Relaxed structures: Bi2MoO6

In Bi2MoO6, every Mo atom was replaced by Te or W. Each began in the structure of Bi2MoO6, and the atoms and the lattice relaxed within its symmetry.

Bi2WO6 (Cmce), relaxed in PBEsol (VASP):
{"group": "Cmce", "cell": {"a": 5.369, "b": 16.658, "c": 5.396}, "sites": [["Bi", "8f", 0, 0.1729, 0.4769], ["O", "8e", 0.25, 0.0186, 0.75], ["O", "8e", 0.25, 0.249, 0.75], ["O", "8f", 0, 0.1108, 0.076], ["W", "4a", 0, 0, 0]]}
